Relaxed structures: Ba3Ga2

One point defect at a time was put into Ba3Ga2: Ba vacancy (4-fold site); Ga interstitial; Kr interstitial. The perfect cell has 30 atoms. Its lattice was held, and the atoms relaxed.

A neutral Ba vacancy (4-fold site) in Ba3Ga2 (P4/mbm), 30-atom cell, relaxed in r2SCAN:
{"group": "P4/m", "cell": {"a": 8.71, "c": 15.669}, "sites": [["Ba", "1c", 0.5, 0.5, 0], ["Ba", "2g", 0, 0, 0.3454], ["Ba", "2h", 0.5, 0.5, 0.3185], ["Ba", "4k", 0.1795, 0.6649, 0.5], ["Ba", "8l", 0.1575, 0.6963, 0.1562], ["Ga", "4j", 0.1105, 0.412, 0], ["Ga", "8l", 0.0994, 0.4004, 0.3278]]}

A neutral Ba vacancy (4-fold site) in Ba3Ga2 (P4/mbm), 30-atom cell, relaxed in PBEsol:
{"group": "P4/m", "cell": {"a": 8.418, "c": 15.544}, "sites": [["Ba", "1c", 0.5, 0.5, 0], ["Ba", "2g", 0, 0, 0.3524], ["Ba", "2h", 0.5, 0.5, 0.3092], ["Ba", "4k", 0.1845, 0.6563, 0.5], ["Ba", "8l", 0.1523, 0.6975, 0.1569], ["Ga", "4j", 0.1129, 0.4012, 0], ["Ga", "8l", 0.1051, 0.3946, 0.3276]]}

A neutral Ga interstitial in Ba3Ga2 (P4/mbm), 30-atom cell, relaxed in r2SCAN:
31
Lattice="8.7104 0 0 0 8.7104 0 0 0 15.6691" pbc="T T T"
Ga 5.326 1 0.001
Ga 2.854 1.561 0
Ga 1.104 3.311 -0.001
Ba 4.544 4.486 0
Ga 8.067 5.059 -0.001
Ga 3.415 7.799 0.001
Ba 8.639 8.581 0
Ba 7.295 2.825 2.643
Ba 1.59 5.83 2.643
Ba 5.842 7.284 2.609
Ba 2.886 1.529 3.142
Ga 7.916 5.209 5.247
Ga 5.357 0.834 5.319
Ga 0.937 3.478 5.272
Ba 4.526 4.441 5.305
Ga 3.581 7.768 5.319
Ba 8.685 8.6 5.305
Ba 2.933 1.482 7.835
Ba 7.299 2.792 7.834
Ba 1.623 5.827 7.834
Ba 5.975 7.151 7.836
Ga 5.357 0.835 10.351
Ga 0.937 3.478 10.395
Ba 4.525 4.441 10.364
Ga 7.916 5.21 10.422
Ga 3.58 7.769 10.351
Ba 8.685 8.601 10.364
Ba 2.885 1.53 12.528
Ba 7.294 2.825 13.025
Ba 1.59 5.831 13.025
Ba 5.84 7.285 13.061

A neutral Kr interstitial in Ba3Ga2 (P4/mbm), 30-atom cell, relaxed in r2SCAN:
31
Lattice="8.7104 0 0 0 8.7104 0 0 0 15.6691" pbc="T T T"
Ba 2.834 1.327 2.612
Ba 7.369 2.804 2.612
Kr 4.363 4.333 2.612
Ba 1.356 5.862 2.612
Ba 5.891 7.34 2.612
Ga 5.182 0.927 5.233
Ga 0.956 3.514 5.233
Ga 7.769 5.152 5.233
Ga 3.543 7.739 5.233
Ba 0.008 8.688 5.233
Ba 4.361 4.333 5.836
Ba 2.789 1.368 7.866
Ba 7.327 2.76 7.865
Ba 1.397 5.907 7.866
Ba 5.936 7.298 7.865
Ga 5.248 0.846 10.446
Ga 0.876 3.447 10.446
Ba 4.362 4.333 10.446
Ga 7.849 5.218 10.446
Ga 3.476 7.819 10.446
Ba 0.007 8.689 10.446
Ba 2.789 1.368 13.026
Ba 7.327 2.76 13.027
Ba 1.397 5.907 13.026
Ba 5.936 7.298 13.027
Ba 4.361 4.333 15.056
Ga 5.182 0.927 15.659
Ga 0.956 3.514 15.659
Ga 7.769 5.152 15.659
Ga 3.543 7.739 15.659
Ba 0.008 8.688 15.66

A neutral Kr interstitial in Ba3Ga2 (P4/mbm), 30-atom cell, relaxed in PBEsol:
31
Lattice="8.4183 0 0 0 8.4183 0 0 0 15.5445" pbc="T T T"
Ba 2.761 1.262 2.591
Ba 7.142 2.732 2.591
Kr 4.216 4.188 2.591
Ba 1.29 5.643 2.591
Ba 5.672 7.114 2.591
Ga 5.061 0.948 5.186
Ga 0.976 3.343 5.185
Ga 7.456 5.033 5.186
Ga 3.371 7.428 5.186
Ba 0.007 8.397 5.185
Ba 4.216 4.188 5.788
Ba 2.729 1.306 7.805
Ba 7.098 2.7 7.805
Ba 1.334 5.675 7.805
Ba 5.704 7.069 7.805
Ga 5.122 0.872 10.363
Ga 0.9 3.282 10.363
Ba 4.216 4.188 10.363
Ga 7.532 5.093 10.363
Ga 3.311 7.504 10.363
Ba 0.007 8.397 10.363
Ba 2.729 1.306 12.921
Ba 7.098 2.7 12.921
Ba 1.334 5.675 12.921
Ba 5.704 7.069 12.921
Ba 4.216 4.188 14.938
Ga 5.061 0.948 15.54
Ga 0.976 3.343 15.541
Ga 7.456 5.033 15.54
Ga 3.371 7.428 15.54
Ba 0.007 8.397 15.541
